Relaxed structures: BaIn2Ga2

Films of BaIn2Ga2 with (100) faces were cut to different thicknesses. Each has the bulk's composition, and bare surfaces. Indices refer to the conventional cell of the ordered crystal (I4/mmm). The in-plane lattice was held at the bulk's, and all atoms relaxed.

BaIn2Ga2 (I4/mmm), relaxed in PBEsol (VASP):
{"group": "I4/mmm", "cell": {"a": 4.732, "c": 11.229}, "sites": [["Ba", "2a", 0, 0, 0], ["Ga", "4e", 0, 0, 0.3876], ["In", "4d", 0, 0.5, 0.25]]}

The (100) surface of BaIn2Ga2 (I4/mmm), 4.7 Å film, relaxed in r2SCAN (VASP):
10
Lattice="11.331 0 0 0 4.7823 0 0 0 15.3654" pbc="T T F"
In 2.751 0 6.337
In 8.58 0 6.337
Ba 5.666 2.391 6.3
Ga 1.29 2.391 6.729
Ga 10.041 2.391 6.729
Ga 4.375 0 8.636
Ga 6.956 0 8.636
In 2.914 2.391 9.028
In 8.417 2.391 9.028
Ba 0 0 9.065

The (100) surface of BaIn2Ga2 (I4/mmm), 4.7 Å film, relaxed in PBEsol (VASP):
10
Lattice="11.2296 0 0 0 4.7317 0 0 0 15.3654" pbc="T T F"
In 2.754 0 6.345
In 8.476 0 6.345
Ba 5.615 2.366 6.394
Ga 1.294 2.366 6.7
Ga 9.936 2.366 6.7
Ga 4.321 0 8.666
Ga 6.909 0 8.666
Ba 0 0 8.971
In 2.861 2.366 9.02
In 8.369 2.366 9.02

The (100) surface of BaIn2Ga2 (I4/mmm), 7.1 Å film, relaxed in r2SCAN (VASP):
15
Lattice="11.331 0 0 0 4.7823 0 0 0 17.7308" pbc="T T F"
In 2.779 0 6.231
In 8.552 0 6.231
Ga 1.299 2.391 6.443
Ba 5.666 2.391 6.424
Ga 10.032 2.391 6.443
Ba 0 0 8.865
Ga 4.33 0 8.865
Ga 7.001 0 8.865
In 2.746 2.391 8.865
In 8.585 2.391 8.865
Ga 1.299 2.391 11.288
Ba 5.666 2.391 11.307
Ga 10.032 2.391 11.288
In 2.779 0 11.499
In 8.552 0 11.499

The (100) surface of BaIn2Ga2 (I4/mmm), 7.1 Å film, relaxed in PBEsol (VASP):
15
Lattice="11.2296 0 0 0 4.7317 0 0 0 17.7308" pbc="T T F"
In 2.779 0 6.287
In 8.451 0 6.287
Ga 1.291 2.366 6.445
Ga 9.938 2.366 6.445
Ba 5.615 2.366 6.483
Ba 0 0 8.865
Ga 4.289 0 8.865
Ga 6.94 0 8.865
In 2.708 2.366 8.865
In 8.522 2.366 8.865
Ba 5.615 2.366 11.247
Ga 1.291 2.366 11.286
Ga 9.938 2.366 11.286
In 2.779 0 11.444
In 8.451 0 11.444

The (100) surface of BaIn2Ga2 (I4/mmm), 9.5 Å film, relaxed in r2SCAN (VASP):
20
Lattice="11.331 0 0 0 4.7823 0 0 0 20.0962" pbc="T T F"
In 2.753 0 6.247
In 8.578 0 6.247
Ba 5.666 2.391 6.387
Ga 1.282 2.391 6.473
Ga 10.049 2.391 6.473
Ga 4.353 0 8.731
Ga 6.978 0 8.731
In 2.777 2.391 8.835
In 8.554 2.391 8.835
Ba 0 0 8.911
Ba 5.666 2.391 11.185
In 2.889 0 11.261
In 8.442 0 11.261
Ga 1.312 2.391 11.365
Ga 10.019 2.391 11.365
Ga 4.384 0 13.623
Ga 6.947 0 13.623
Ba 0 0 13.709
In 2.912 2.391 13.849
In 8.419 2.391 13.849

The (100) surface of BaIn2Ga2 (I4/mmm), 9.5 Å film, relaxed in PBEsol (VASP):
20
Lattice="11.2296 0 0 0 4.7317 0 0 0 20.0962" pbc="T T F"
In 2.753 0 6.289
In 8.477 0 6.289
Ga 1.277 2.366 6.492
Ba 5.615 2.366 6.453
Ga 9.953 2.366 6.492
Ga 4.317 0 8.747
Ga 6.912 0 8.747
Ba 0 0 8.922
In 2.744 2.366 8.851
In 8.486 2.366 8.851
In 2.871 0 11.245
In 8.359 0 11.245
Ba 5.615 2.366 11.174
Ga 1.298 2.366 11.349
Ga 9.932 2.366 11.349
Ba 0 0 13.643
Ga 4.338 0 13.604
Ga 6.892 0 13.604
In 2.862 2.366 13.807
In 8.368 2.366 13.807
